Relaxed structures from a DFT study of interstitial F in BeO (P63mc)

They can include metastable forms and reference structures, such as a clean host or a free molecule. Learned potentials proposed many of the starting structures, and made any amorphous part.

A periodic cell (Be112FO112, charge -1), relaxed in r2SCAN:
225
Lattice="-1.3454 11.6517 -4.3705 -9.4179 6.991 4.3705 9.4179 -2.3303 8.741" pbc="T T T"
O -1.345 8.546 -2.715
O -4.036 13.205 -2.714
Be -1.351 10.146 -2.192
Be -2.645 12.41 -2.194
F -1.344 11.652 -1.715
O 0.002 3.152 -0.591
O -1.347 5.444 -0.539
O -2.701 7.748 -0.528
O 0.009 7.749 -0.528
O -4.042 10.095 -0.538
O 1.353 10.095 -0.538
O -5.404 12.429 -0.528
O -6.723 14.753 -0.538
O -1.346 9.987 -0.402
O -2.786 12.484 -0.401
Be 0 1.598 -0.051
Be -1.342 3.893 -0.006
Be -2.694 6.21 0.001
Be 0.005 6.211 -0.001
Be -4.032 8.546 -0.003
Be -1.346 8.499 0.042
Be 1.342 8.547 -0.004
Be -5.378 10.877 -0.003
Be -2.694 10.873 0.033
Be 0.004 10.872 0.033
Be -6.733 13.203 0
Be -4.075 13.227 0.041
Be -1.344 13.207 0.032
Be -8.064 15.534 -0.007
O -0.003 1.75 1.508
O -9.244 17.772 1.51
O -1.362 3.925 1.646
O 1.365 3.924 1.646
O -5.372 6.217 1.64
O -6.724 8.546 1.642
O 4.029 8.552 1.64
O -8.066 10.881 1.636
O -9.42 13.205 1.648
O -8.047 15.501 1.646
O -4.036 3.883 1.651
O -2.697 6.218 1.654
O 0.004 6.218 1.654
O 2.696 6.225 1.651
O -4.037 8.545 1.655
O -1.348 8.513 1.696
O 1.343 8.546 1.654
O -5.382 10.873 1.654
O -2.699 10.869 1.687
O 0.008 10.869 1.687
O 2.694 10.877 1.655
O -6.728 13.197 1.653
O -4.064 13.218 1.695
O -1.344 13.211 1.685
O -5.377 15.537 1.653
Be 1.309 0.746 2.178
Be -2.683 3.104 2.188
Be 2.685 3.103 2.19
Be 0.001 3.16 2.156
Be -4.034 5.435 2.184
Be 1.353 5.45 2.186
Be 4.035 5.435 2.182
Be -1.35 5.451 2.186
Be -5.382 7.768 2.184
Be -2.698 7.763 2.2
Be 0.002 7.763 2.198
Be 2.689 7.774 2.182
Be -6.728 10.098 2.182
Be -4.04 10.096 2.196
Be -1.346 10.087 2.19
Be 1.349 10.098 2.194
Be 4.039 10.101 2.184
Be -8.075 12.432 2.182
Be -5.39 12.424 2.197
Be -2.7 12.432 2.188
Be 0.011 12.431 2.188
Be -6.719 14.747 2.185
Be -9.418 14.767 2.188
Be -4.039 14.763 2.196
Be -8.024 17.063 2.156
O 4.063 0.781 3.845
O -2.703 3.124 3.842
O 0.002 3.112 3.831
O 2.706 3.123 3.844
O 5.388 3.112 3.839
O -6.688 5.416 3.781
O -4.029 5.44 3.833
O -1.343 5.442 3.84
O 1.346 5.44 3.839
O 4.032 5.436 3.831
O 5.344 7.747 3.78
O -8.068 7.771 3.803
O -5.384 7.767 3.835
O -2.697 7.766 3.849
O 0.001 7.765 3.848
O 2.681 7.767 3.832
O -6.73 10.097 3.834
O -4.041 10.095 3.847
O -1.346 10.095 3.848
O 1.35 10.096 3.845
O 4.04 10.095 3.835
O -8.067 12.434 3.831
O -5.388 12.422 3.845
O -2.693 12.427 3.843
O 0.004 12.427 3.843
O -6.723 14.757 3.836
O -4.037 14.763 3.843
O 1.445 0.83 3.969
Be -8.034 6.194 4.321
Be 6.691 8.523 4.32
Be 4.035 -0.773 4.368
Be 2.732 1.575 4.413
Be 5.393 1.555 4.372
Be -4.037 3.89 4.369
Be -1.344 3.879 4.366
Be 1.347 3.878 4.367
Be 4.04 3.89 4.371
Be -5.375 6.211 4.364
Be -2.688 6.212 4.374
Be 0.002 6.211 4.373
Be 2.689 6.213 4.369
Be 5.374 6.214 4.363
Be -6.739 8.538 4.377
Be -4.044 8.542 4.378
Be -1.348 8.543 4.373
Be 1.344 8.543 4.375
Be 4.03 8.539 4.363
Be -8.072 10.883 4.363
Be -5.388 10.87 4.377
Be -2.693 10.874 4.372
Be 0.001 10.874 4.371
Be 2.699 10.87 4.377
Be 5.395 10.868 4.377
Be -6.727 13.208 4.372
Be -4.038 13.201 4.366
Be -1.345 13.202 4.367
Be -5.385 15.54 4.367
O 6.558 8.444 5.88
O 6.727 -0.774 6.013
O 5.393 1.554 6.024
O -1.344 3.882 6.024
O 1.348 3.88 6.024
O 4.038 3.878 6.025
O 6.728 3.885 6.02
O -5.336 6.211 6.017
O -2.678 6.215 6.024
O 0.001 6.214 6.023
O 2.683 6.209 6.02
O 5.356 6.18 6.015
O -6.726 8.544 6.027
O -4.036 8.548 6.026
O -1.348 8.547 6.023
O 1.333 8.545 6.024
O 3.992 8.539 6.015
O -5.38 10.873 6.024
O -2.691 10.875 6.023
O -0.001 10.876 6.022
O 2.691 10.872 6.024
O -4.037 13.197 6.01
O -1.345 13.202 6.014
O 1.348 13.196 6.01
O -2.693 15.534 6.009
O 2.722 1.565 6.066
Be 5.336 7.741 6.527
Be -4.048 14.752 6.531
Be -1.344 14.757 6.545
Be 4.051 0.777 6.569
Be 6.735 0.777 6.555
Be 0.002 3.107 6.562
Be 2.698 3.109 6.567
Be 5.387 3.107 6.556
Be 8.072 3.113 6.553
Be -4.021 5.438 6.556
Be -1.341 5.435 6.554
Be 1.345 5.433 6.552
Be 4.03 5.426 6.555
Be 6.727 5.445 6.558
Be -5.386 7.765 6.561
Be -2.692 7.769 6.554
Be -0.005 7.769 6.554
Be 2.676 7.766 6.554
Be -4.037 10.099 6.559
Be -1.346 10.102 6.555
Be 1.345 10.1 6.555
Be 4.043 10.093 6.56
Be -2.69 12.43 6.554
Be 0 12.431 6.554
Be 2.695 12.425 6.554
O 8.069 -1.551 8.174
O 4.046 0.77 8.216
O 6.733 0.776 8.205
O 0.001 3.109 8.21
O 2.694 3.109 8.214
O 5.383 3.099 8.206
O -4.03 5.439 8.207
O -1.343 5.439 8.203
O 1.347 5.438 8.202
O 4.034 5.435 8.206
O -2.684 7.77 8.203
O 0 7.77 8.202
O 2.687 7.766 8.204
O -1.346 10.104 8.204
O 1.339 10.101 8.204
O -2.691 12.433 8.204
O 0.001 12.432 8.204
O -1.344 14.755 8.175
Be 2.696 1.549 8.738
Be 5.389 1.548 8.745
Be -1.344 3.885 8.739
Be 1.347 3.885 8.739
Be 4.042 3.885 8.739
Be -2.689 6.217 8.737
Be 0.002 6.216 8.733
Be 2.693 6.215 8.737
Be 1.348 8.548 8.734
Be -1.345 8.55 8.734
Be -2.689 10.883 8.742
Be -0.002 10.882 8.741
Be -1.345 13.22 8.747
O 1.35 3.882 10.379
O 0.002 6.219 10.376
O -1.349 8.552 10.377
Be 2.705 3.099 10.902
Be -1.345 5.439 10.915
Be 1.348 5.439 10.915
Be 0.001 7.784 10.901

A periodic cell (Be112FO112, charge +1), relaxed in r2SCAN:
225
Lattice="-1.3454 11.6517 -4.3705 -9.4179 6.991 4.3705 9.4179 -2.3303 8.741" pbc="T T T"
O -1.343 8.559 -2.728
O -2.692 10.872 -2.715
O -0.001 10.873 -2.715
O -4.037 13.189 -2.714
Be -1.345 10.103 -2.183
Be -2.693 12.423 -2.18
O -0.004 3.11 -0.529
O -1.331 5.434 -0.538
O -2.643 7.76 -0.546
O 0.019 7.775 -0.538
O -4.045 10.074 -0.53
O -1.346 10.099 -0.531
O 1.344 10.101 -0.538
O -5.386 12.419 -0.528
O -2.695 12.423 -0.53
O -6.723 14.763 -0.538
Be -0.03 1.559 0.026
Be -1.345 3.88 0.003
Be -2.657 6.196 0.001
Be 0.007 6.224 0.006
Be -1.297 8.548 0
Be -3.861 8.594 0.032
Be 1.359 8.55 0
Be -5.394 10.871 0.011
Be -2.681 10.886 0.004
Be 0.003 10.879 -0.002
Be -6.731 13.214 0.001
Be -4.038 13.201 0.004
Be -1.345 13.204 0.001
Be -8.068 15.54 -0.003
Be -5.375 15.53 0.005
Be -9.426 17.858 0.015
O -4.01 3.841 1.648
O -5.285 6.099 1.642
O -3.889 8.52 1.643
O -1.296 8.544 1.648
O 4.033 8.544 1.65
O -2.695 10.874 1.65
O -0.003 10.879 1.648
O 2.674 10.879 1.648
O -9.442 13.248 1.647
O -8.067 15.546 1.645
O -0.007 1.553 1.663
O -1.339 3.872 1.652
O 1.339 3.886 1.663
O -2.653 6.192 1.65
O 0.013 6.213 1.656
O 2.695 6.213 1.657
O 1.359 8.546 1.652
O -5.411 10.859 1.662
O -8.154 10.994 1.663
O -6.731 13.219 1.652
O -4.039 13.201 1.652
O -1.349 13.206 1.652
O -5.378 15.537 1.65
O -7.261 8.853 1.77
Be 1.346 0.777 2.18
Be -2.675 3.081 2.191
Be 0 3.102 2.196
Be 2.689 3.103 2.173
Be -3.966 5.365 2.199
Be -1.319 5.42 2.189
Be 1.351 5.438 2.19
Be 4.038 5.438 2.183
Be -5.139 7.628 2.174
Be -2.593 7.745 2.2
Be 0.029 7.766 2.189
Be 2.696 7.769 2.184
Be -4.029 10.092 2.195
Be -1.337 10.099 2.185
Be 1.34 10.1 2.182
Be 4.008 10.097 2.183
Be -5.382 12.445 2.189
Be -2.692 12.429 2.186
Be -0.004 12.429 2.181
Be -8.109 12.502 2.196
Be -9.417 14.784 2.18
Be -6.723 14.77 2.185
Be -4.037 14.759 2.187
Be -8.07 17.094 2.183
Be -6.814 10.302 2.266
O 1.344 0.777 3.833
O 4.03 0.778 3.827
O -2.687 3.098 3.84
O 0.001 3.103 3.842
O 2.687 3.101 3.825
O 5.385 3.102 3.823
O -6.726 5.446 3.83
O -4.02 5.43 3.838
O -1.336 5.429 3.838
O 1.349 5.436 3.844
O 4.038 5.436 3.842
O -5.38 7.768 3.768
O -2.675 7.759 3.84
O 0.006 7.766 3.838
O 2.69 7.766 3.841
O 5.378 7.77 3.829
O -4.04 10.096 3.832
O -1.347 10.097 3.833
O 1.34 10.1 3.834
O 4.024 10.096 3.838
O -8.075 12.449 3.847
O -5.382 12.433 3.837
O -2.692 12.43 3.835
O -0.001 12.434 3.833
O -6.722 14.763 3.835
O -4.037 14.757 3.836
O -8.118 7.757 3.87
O -6.738 10.143 3.871
Be 4.037 3.862 4.333
Be 5.399 6.223 4.336
Be -6.743 8.553 4.342
Be 4.028 -0.775 4.366
Be 5.374 1.549 4.36
Be 2.687 1.55 4.364
Be -1.343 3.877 4.375
Be 1.345 3.877 4.364
Be -5.378 6.207 4.363
Be -2.678 6.207 4.377
Be -0.001 6.215 4.368
Be 2.686 6.217 4.354
Be -4.026 8.546 4.362
Be -1.337 8.546 4.375
Be 1.342 8.549 4.366
Be 4.035 8.546 4.364
Be 6.721 8.543 4.371
Be -8.091 10.898 4.397
Be -5.377 10.888 4.386
Be -2.689 10.876 4.366
Be -0.004 10.876 4.366
Be 2.683 10.87 4.37
Be 5.371 10.863 4.377
Be -6.725 13.215 4.376
Be -4.036 13.208 4.37
Be -1.347 13.209 4.366
Be 1.338 13.189 4.37
Be -5.383 15.539 4.368
Be -2.7 15.535 4.369
O 6.677 -0.776 6.016
O 2.686 1.557 6.021
O 5.37 1.551 6.013
O -1.345 3.882 6.024
O 1.347 3.881 6.02
O 4.04 3.867 5.988
O 6.719 3.892 6.014
O -5.381 6.22 6.006
O -2.692 6.215 6.02
O -0.005 6.218 6.018
O 2.705 6.206 6.039
O 5.4 6.22 5.99
O -6.726 8.543 5.998
O -4.04 8.542 6.005
O -1.348 8.548 6.022
O 1.338 8.546 6.017
O 4.038 8.541 6.021
O -5.378 10.877 6.028
O -2.691 10.875 6.013
O -0.003 10.881 6.016
O 2.686 10.871 6.022
O -4.037 13.204 6.022
O -1.344 13.212 6.015
O 1.345 13.208 6.016
O -2.702 15.534 6.021
Be 4.074 5.416 6.361
Be 2.689 3.104 6.539
Be 5.393 3.091 6.534
Be 1.321 5.428 6.526
Be 6.75 5.439 6.535
Be -5.385 7.769 6.546
Be 2.685 7.792 6.526
Be 5.384 7.77 6.541
Be -4.033 10.095 6.545
Be 1.338 10.106 6.549
Be -2.688 12.427 6.544
Be -4.043 14.757 6.548
Be 4.029 0.775 6.551
Be 6.707 0.773 6.55
Be -0.004 3.105 6.556
Be 8.065 3.123 6.551
Be -4.038 5.439 6.55
Be -1.356 5.436 6.552
Be -2.694 7.767 6.55
Be -0.009 7.772 6.555
Be -1.347 10.103 6.55
Be 4.032 10.097 6.559
Be -0.002 12.432 6.551
Be 2.696 12.421 6.555
Be -1.359 14.753 6.555
F 4.258 5.315 8.025
O 8.051 -1.561 8.217
O 4.035 0.777 8.208
O 6.734 0.76 8.203
O 0.007 3.115 8.211
O 2.708 3.126 8.21
O 5.413 3.071 8.195
O -4.05 5.438 8.199
O -1.373 5.436 8.201
O 1.297 5.444 8.182
O -2.7 7.768 8.201
O -0.015 7.777 8.217
O 2.66 7.807 8.183
O -1.348 10.107 8.202
O 1.333 10.124 8.199
O -2.685 12.429 8.193
O 0.001 12.444 8.198
O -1.351 14.761 8.203
Be 5.404 1.512 8.739
Be -2.719 6.214 8.735
Be 2.464 6.345 8.655
Be -1.369 8.558 8.738
Be -2.692 10.878 8.728
Be -0.012 10.9 8.736
Be -1.344 13.212 8.732
Be 4.081 3.702 8.775
Be 1.343 3.896 8.751
Be -0.077 6.228 8.751
Be 1.296 8.606 8.752
O 3.254 5.886 9.883
O 1.346 3.918 10.401
O -0.143 6.225 10.404
O -1.382 8.565 10.389
Be 2.7 3.104 10.935
Be -1.428 5.435 10.936
Be -0.059 7.802 10.935
Be 1.126 5.412 11.006

A periodic cell (Be112FO112, net moment 1 μB), relaxed in r2SCAN:
225
Lattice="-1.3454 11.6517 -4.3705 -9.4179 6.991 4.3705 9.4179 -2.3303 8.741" pbc="T T T"
O -1.339 8.581 -2.695
O 0.155 10.855 -2.729
O -4.009 13.209 -2.694
F -1.965 11.267 -2.131
Be -2.618 12.663 -2.062
Be -1.077 10.036 -2.048
O -4.021 10.111 -0.584
O 0.004 3.126 -0.547
O -1.347 5.44 -0.534
O -2.689 7.768 -0.528
O 0.014 7.75 -0.529
O 1.382 10.094 -0.523
O -5.385 12.432 -0.531
O -6.73 14.761 -0.533
O -1.255 10.028 -0.42
O -2.708 12.524 -0.435
Be 0.009 1.578 -0.009
Be -1.346 3.889 0
Be -2.694 6.214 0
Be 0.006 6.207 0.002
Be -4.033 8.546 -0.009
Be -1.328 8.506 0.048
Be 1.355 8.54 0.004
Be -5.384 10.881 -0.011
Be -2.661 10.887 -0.016
Be 0.043 10.87 0.05
Be -6.733 13.206 -0.004
Be -4.06 13.237 0.037
Be -8.072 15.538 0
O 0.051 1.68 1.637
O 1.368 3.921 1.646
O -5.381 6.217 1.649
O 2.693 6.224 1.643
O -4.038 8.551 1.642
O 4.011 8.56 1.613
O -8.073 10.881 1.648
O -5.378 10.872 1.639
O -2.687 10.874 1.642
O -9.421 13.208 1.65
O -6.729 13.202 1.646
O -4.04 3.889 1.651
O -1.348 3.907 1.655
O -2.696 6.219 1.652
O 0.001 6.218 1.653
O -6.728 8.546 1.653
O -1.347 8.525 1.683
O 1.338 8.547 1.653
O 0.017 10.879 1.684
O 2.698 10.877 1.659
O -4.051 13.215 1.675
O -1.333 13.211 1.675
O -8.056 15.526 1.654
O -5.378 15.539 1.651
Be 1.37 0.788 2.183
Be -2.7 3.129 2.19
Be 2.697 3.114 2.183
Be 0.031 3.18 2.183
Be -4.037 5.442 2.184
Be 4.028 5.432 2.173
Be -1.349 5.451 2.187
Be 1.353 5.455 2.185
Be -5.382 7.772 2.181
Be -2.698 7.767 2.193
Be -0.001 7.765 2.199
Be 2.68 7.772 2.178
Be -6.727 10.1 2.179
Be -4.033 10.101 2.179
Be -1.342 10.094 2.187
Be 1.355 10.097 2.201
Be 4.041 10.1 2.184
Be -8.073 12.43 2.182
Be -5.388 12.425 2.183
Be -2.691 12.429 2.178
Be 0.008 12.428 2.204
Be -9.404 14.743 2.192
Be -6.719 14.751 2.181
Be -4.039 14.764 2.192
Be -7.981 17.082 2.187
O 5.26 7.696 3.677
O 1.342 0.769 3.842
O 4.041 0.778 3.839
O -2.701 3.129 3.843
O 0.006 3.13 3.844
O 2.684 3.099 3.835
O 5.381 3.11 3.838
O -6.713 5.436 3.826
O -4.034 5.444 3.833
O -1.349 5.446 3.839
O 1.336 5.44 3.836
O 4.009 5.412 3.824
O -8.068 7.772 3.841
O -5.38 7.773 3.833
O -2.7 7.771 3.841
O -0.012 7.768 3.844
O 2.653 7.763 3.827
O -6.725 10.1 3.83
O -4.035 10.101 3.83
O -1.347 10.101 3.84
O 1.348 10.098 3.849
O 4.044 10.091 3.843
O -8.07 12.431 3.83
O -5.388 12.422 3.827
O -2.687 12.425 3.826
O 0.002 12.43 3.847
O -6.723 14.755 3.828
O -4.036 14.761 3.837
Be 6.676 8.527 4.112
Be 5.346 6.192 4.347
Be -4.038 13.192 4.346
Be 4.055 -0.774 4.378
Be 2.692 1.549 4.371
Be 0.015 1.583 4.412
Be 5.384 1.558 4.374
Be -4.041 3.895 4.371
Be -1.347 3.895 4.374
Be 1.346 3.891 4.374
Be 4.025 3.872 4.369
Be -8.048 6.214 4.37
Be -5.371 6.22 4.364
Be -2.691 6.219 4.37
Be -0.006 6.217 4.373
Be 2.673 6.21 4.366
Be -6.722 8.55 4.37
Be -1.354 8.548 4.371
Be 1.326 8.543 4.376
Be 3.992 8.533 4.356
Be -4.039 8.55 4.371
Be -8.066 10.884 4.364
Be -5.381 10.873 4.366
Be -2.691 10.877 4.369
Be 0 10.877 4.376
Be 2.696 10.875 4.377
Be 5.402 10.855 4.382
Be -6.726 13.206 4.365
Be -1.346 13.204 4.367
Be 1.347 13.204 4.377
Be -5.389 15.544 4.352
O 6.107 8.332 5.49
O 6.726 -0.77 6.012
O 2.691 1.545 6.025
O 5.384 1.555 6.026
O -1.347 3.884 6.026
O 1.34 3.879 6.026
O 4.016 3.854 6.022
O 6.728 3.892 6.025
O 5.306 6.128 6.019
O -5.331 6.22 6.016
O -2.679 6.219 6.02
O -0.011 6.213 6.024
O 2.658 6.198 6.021
O 1.293 8.546 6.026
O 3.876 8.53 6.03
O -6.709 8.554 6.022
O -4.034 8.553 6.022
O -1.361 8.551 6.022
O -5.379 10.873 6.016
O -2.692 10.879 6.022
O -0.006 10.883 6.028
O 2.689 10.882 6.025
O -4.042 13.183 5.98
O -1.35 13.206 6.017
O 1.344 13.207 6.025
O -2.695 15.538 6.014
Be 5.183 7.673 6.527
Be -2.696 12.432 6.55
Be -4.081 14.738 6.458
Be -1.331 14.757 6.53
Be 4.04 0.777 6.561
Be 6.727 0.778 6.561
Be -0.001 3.11 6.564
Be 2.682 3.092 6.558
Be 5.379 3.107 6.556
Be 8.067 3.111 6.558
Be -4.011 5.443 6.552
Be -1.345 5.439 6.556
Be 1.33 5.429 6.555
Be 3.992 5.391 6.558
Be 6.707 5.451 6.562
Be -5.369 7.773 6.556
Be -2.694 7.774 6.555
Be -0.028 7.771 6.557
Be 2.606 7.754 6.564
Be -4.035 10.103 6.556
Be -1.351 10.104 6.557
Be 1.335 10.101 6.556
Be 4.025 10.081 6.559
Be -0.004 12.434 6.561
Be 2.689 12.43 6.559
O 8.09 -1.526 8.158
O 4.038 0.776 8.211
O 6.73 0.772 8.214
O -0.002 3.11 8.211
O 2.688 3.104 8.21
O 5.38 3.107 8.207
O -4.024 5.444 8.199
O -1.344 5.441 8.206
O 1.341 5.435 8.206
O 4.026 5.435 8.212
O -2.692 7.773 8.205
O -0.01 7.772 8.208
O 2.675 7.763 8.216
O -1.351 10.106 8.207
O 1.338 10.102 8.206
O -2.698 12.44 8.209
O -0.011 12.439 8.215
O -1.336 14.77 8.182
Be 5.384 1.55 8.741
Be -1.345 3.889 8.734
Be 1.347 3.885 8.74
Be 4.035 3.882 8.743
Be -2.689 6.221 8.737
Be 0.002 6.22 8.736
Be 2.683 6.213 8.745
Be 1.337 8.548 8.743
Be -1.351 8.552 8.743
Be -2.694 10.884 8.745
Be -0.007 10.883 8.74
Be -1.358 13.234 8.751
O 1.35 3.889 10.387
O 0.008 6.224 10.38
O -1.349 8.549 10.392
Be 2.696 3.108 10.925
Be 1.347 5.442 10.928
Be -1.34 5.464 10.896
Be 0.001 7.778 10.922

A periodic cell (Be112FO112, charge +2, net moment 1 μB), relaxed in r2SCAN:
225
Lattice="-1.3454 11.6517 -4.3705 -9.4179 6.991 4.3705 9.4179 -2.3303 8.741" pbc="T T T"
O -1.332 8.545 -2.715
F -2.542 10.832 -2.681
O 0.029 10.878 -2.722
O -3.99 13.284 -2.706
Be -1.146 10.015 -2.126
Be -2.654 12.647 -2.104
O -0.003 3.104 -0.536
O -1.348 5.436 -0.539
O -2.687 7.764 -0.535
O -0.004 7.765 -0.543
O -3.983 10.084 -0.488
O -1.325 10.099 -0.535
O 1.35 10.103 -0.54
O -2.69 12.437 -0.534
O -5.378 12.494 -0.452
O -6.73 14.769 -0.531
Be 0.016 1.563 -0.011
Be -1.343 3.889 -0.008
Be -2.69 6.203 0.004
Be -0.002 6.21 -0.005
Be -4.03 8.502 0.041
Be -1.339 8.529 0.018
Be 1.337 8.549 -0.015
Be -5.386 10.899 0.019
Be 0.027 10.885 0.019
Be -6.754 13.235 0.044
Be -8.074 15.544 0.001
Be -2.646 10.892 0.05
Be -4.026 13.247 0.065
O -1.333 3.905 1.649
O 1.348 3.884 1.645
O -5.382 6.221 1.647
O -2.693 6.218 1.65
O -0.003 6.22 1.643
O 2.683 6.197 1.624
O -6.727 8.552 1.642
O 1.32 8.554 1.624
O -8.07 10.874 1.646
O -5.381 10.876 1.642
O 2.687 10.877 1.648
O -9.419 13.199 1.647
O 0.012 1.561 1.653
O -4.038 3.896 1.655
O -4.038 8.543 1.66
O -1.356 8.549 1.651
O 4.028 8.541 1.657
O -2.683 10.883 1.662
O 0.001 10.879 1.656
O -6.736 13.211 1.671
O -4.026 13.214 1.677
O -1.343 13.203 1.656
O -8.07 15.539 1.653
O -5.383 15.536 1.658
Be 2.635 7.744 2.094
Be 4.032 10.122 2.144
Be 1.371 0.785 2.197
Be 0.019 3.142 2.187
Be 2.696 3.109 2.184
Be -2.678 3.207 2.202
Be 1.335 5.434 2.17
Be 4.031 5.431 2.17
Be -4.041 5.455 2.189
Be -1.343 5.459 2.188
Be -5.387 7.77 2.194
Be -2.694 7.767 2.198
Be -0.017 7.769 2.177
Be -6.728 10.1 2.189
Be -4.035 10.098 2.197
Be -1.339 10.098 2.201
Be 1.342 10.1 2.181
Be -8.077 12.425 2.19
Be -5.384 12.432 2.194
Be -2.683 12.433 2.209
Be 0.006 12.431 2.195
Be -9.395 14.733 2.184
Be -6.726 14.763 2.195
Be -4.037 14.768 2.201
Be -8.031 17.092 2.184
O 2.603 7.725 3.722
O 1.348 0.779 3.841
O 4.034 0.781 3.838
O -2.688 3.124 3.844
O -0.005 3.105 3.835
O 2.69 3.111 3.838
O 5.378 3.113 3.839
O -6.726 5.441 3.833
O -4.04 5.442 3.837
O -1.355 5.439 3.836
O 1.322 5.421 3.824
O 4.032 5.45 3.837
O -8.075 7.769 3.836
O -5.388 7.771 3.837
O -2.704 7.769 3.838
O -0.032 7.764 3.825
O 5.397 7.76 3.789
O -6.729 10.098 3.833
O -4.037 10.101 3.837
O -1.344 10.099 3.842
O 1.348 10.091 3.841
O 4.04 10.077 3.823
O -8.081 12.423 3.831
O -5.381 12.423 3.832
O -2.686 12.427 3.844
O 0.004 12.428 3.84
O -6.73 14.759 3.841
O -4.037 14.761 3.849
Be 3.983 8.484 4.004
Be 6.741 8.542 4.084
Be 2.654 6.181 4.325
Be 1.288 8.541 4.34
Be 4.038 -0.769 4.365
Be 0.026 1.568 4.393
Be 2.699 1.559 4.375
Be 5.378 1.557 4.37
Be -4.042 3.901 4.383
Be -1.343 3.898 4.382
Be 1.341 3.877 4.367
Be 4.035 3.883 4.367
Be -8.052 6.223 4.359
Be -5.378 6.221 4.37
Be -2.698 6.22 4.375
Be -0.02 6.213 4.364
Be 5.384 6.203 4.352
Be -4.044 8.548 4.375
Be -1.369 8.546 4.372
Be -6.723 8.55 4.371
Be -8.07 10.874 4.365
Be -5.382 10.872 4.371
Be -2.692 10.873 4.376
Be -0.002 10.877 4.375
Be 2.691 10.863 4.371
Be -6.731 13.193 4.351
Be -4.037 13.196 4.359
Be -1.341 13.201 4.37
Be -5.386 15.539 4.357
O 3.645 8.215 5.619
O 6.728 -0.773 6.017
O 2.694 1.555 6.025
O 5.378 1.556 6.025
O -1.348 3.883 6.028
O 1.335 3.868 6.02
O 4.038 3.896 6.021
O 6.728 3.883 6.019
O -5.372 6.218 6.02
O -2.697 6.213 6.025
O -0.022 6.207 6.021
O 2.639 6.169 6.008
O 5.407 6.241 6.03
O -6.728 8.547 6.023
O -4.048 8.548 6.024
O -1.383 8.547 6.022
O 1.243 8.536 6.014
O -5.383 10.876 6.022
O -2.693 10.879 6.026
O 0.004 10.879 6.026
O 2.722 10.856 6.044
O -4.038 13.197 6.01
O -1.343 13.203 6.022
O 1.348 13.206 6.021
O -2.682 15.54 6.026
O 4.585 8.836 6.328
Be 6.724 0.786 6.549
Be -2.689 12.422 6.549
Be -4.028 14.735 6.473
Be -1.317 14.748 6.519
Be 4.035 0.778 6.558
Be -0.008 3.1 6.563
Be 2.691 3.104 6.555
Be 5.38 3.105 6.555
Be 8.073 3.099 6.553
Be -4.034 5.441 6.558
Be -1.362 5.435 6.558
Be 1.288 5.392 6.56
Be 4.023 5.427 6.562
Be 6.755 5.398 6.564
Be 2.413 7.657 6.591
Be -5.381 7.773 6.558
Be -2.714 7.77 6.557
Be -0.078 7.763 6.557
Be -4.039 10.098 6.555
Be -1.354 10.1 6.555
Be 1.329 10.095 6.565
Be 0.002 12.428 6.554
Be 2.678 12.456 6.563
Be 5.606 7.625 6.703
Be 4.073 10.357 6.716
O 8.07 -1.559 8.212
O 4.041 0.764 8.216
O 6.724 0.772 8.206
O 0.003 3.107 8.211
O 2.694 3.107 8.204
O 5.381 3.107 8.205
O -4.038 5.438 8.211
O -1.347 5.438 8.211
O 1.343 5.44 8.203
O 4.04 5.447 8.202
O -2.697 7.771 8.209
O -0.007 7.768 8.208
O 2.696 7.782 8.165
O -1.347 10.1 8.207
O 1.348 10.102 8.211
O -2.692 12.434 8.211
O 0 12.432 8.207
O -1.339 14.759 8.196
Be 6.725 -0.765 8.722
Be 2.692 1.552 8.739
Be 5.378 1.556 8.738
Be -1.34 3.887 8.729
Be 1.351 3.881 8.737
Be 4.035 3.879 8.741
Be -2.694 6.221 8.729
Be -0.005 6.218 8.739
Be 2.692 6.207 8.745
Be -1.355 8.547 8.741
Be -2.692 10.869 8.735
Be -0.006 10.875 8.738
Be -1.339 13.194 8.73
Be 1.327 8.559 8.751
O 1.353 3.888 10.387
O 0.002 6.217 10.39
O -1.347 8.543 10.392
Be 2.697 3.112 10.923
Be 1.35 5.442 10.921
Be -1.342 5.462 10.888
Be 0 7.772 10.922
